Relaxed structures: Al2CS

One point defect at a time was put into Al2CS: S-on-C antisite; Al vacancy (3-fold site); O interstitial. The perfect cell has 28 atoms. Its lattice was held, and the atoms relaxed.

A neutral S-on-C antisite in Al2CS (R3m), 28-atom cell, spin-polarized, relaxed in PBEsol (VASP):
{"group": "R3", "cell": {"a": 9.082, "c": 18.036}, "sites": [["Al", "3a", 0, 0, 0.4082], ["Al", "3a", 0, 0, 0.936], ["Al", "9b", 0.0455, 0.8096, 0.6164], ["Al", "9b", 0.0505, 0.6088, 0.7483], ["Al", "9b", 0.1414, 0.4316, 0.4085], ["Al", "9b", 0.1434, 0.428, 0.9492], ["C", "9b", 0.0432, 0.8114, 0.7224], ["C", "9b", 0.1405, 0.4339, 0.0553], ["S", "3a", 0, 0, 0.0607], ["S", "3a", 0, 0, 0.5496], ["S", "9b", 0.0483, 0.8096, 0.2162], ["S", "9b", 0.1393, 0.4229, 0.5489]]}

A neutral Al vacancy (3-fold site) in Al2CS (R3m), 28-atom cell, spin-polarized, relaxed in PBEsol (VASP):
{"group": "R3", "cell": {"a": 9.082, "c": 18.036}, "sites": [["Al", "3a", 0, 0, 0.3776], ["Al", "9b", 0.0395, 0.8055, 0.5063], ["Al", "9b", 0.0487, 0.8169, 0.0446], ["Al", "9b", 0.145, 0.4307, 0.3771], ["Al", "9b", 0.1475, 0.4347, 0.8406], ["C", "3a", 0, 0, 0.4836], ["C", "9b", 0.0463, 0.8093, 0.1507], ["C", "9b", 0.1131, 0.3911, 0.4804], ["S", "3a", 0, 0, 0.9767], ["S", "9b", 0.0479, 0.808, 0.6465], ["S", "9b", 0.1441, 0.4286, 0.9787]]}

A neutral O interstitial in Al2CS (R3m), 28-atom cell, relaxed in PBEsol (VASP):
29
Lattice="3.4329 3.9639 6.0119 -1.7164 4.9549 -6.0119 -5.1493 0.991 6.0119" pbc="T T T"
S -1.725 4.971 -3.8
C -3.263 3.985 -0.677
C 0.089 3.964 -0.742
C -1.772 6.907 -0.716
Al -0.126 5.911 -0.352
Al -1.602 3.004 -0.343
Al -3.456 5.943 -0.327
S -1.72 2.99 2.224
S -3.43 5.953 2.208
S -0.032 5.968 2.233
Al -3.477 7.966 3.324
Al -3.442 1.987 3.388
Al 0.004 1.99 3.395
Al 1.688 4.949 3.381
Al -5.138 4.987 3.37
Al -1.719 4.962 3.434
Al 0.003 7.946 3.431
O -2.544 7.439 4.808
C -3.825 8.154 5.214
C -3.449 1.965 5.293
C -1.624 4.815 5.334
C 1.673 5.024 5.29
Al -3.386 3.944 5.678
Al 0.061 3.884 5.682
Al -1.261 6.684 5.746
S -3.486 3.997 8.143
S 0.015 3.979 8.23
S -1.734 6.947 8.195
Al -1.784 5.087 11.672
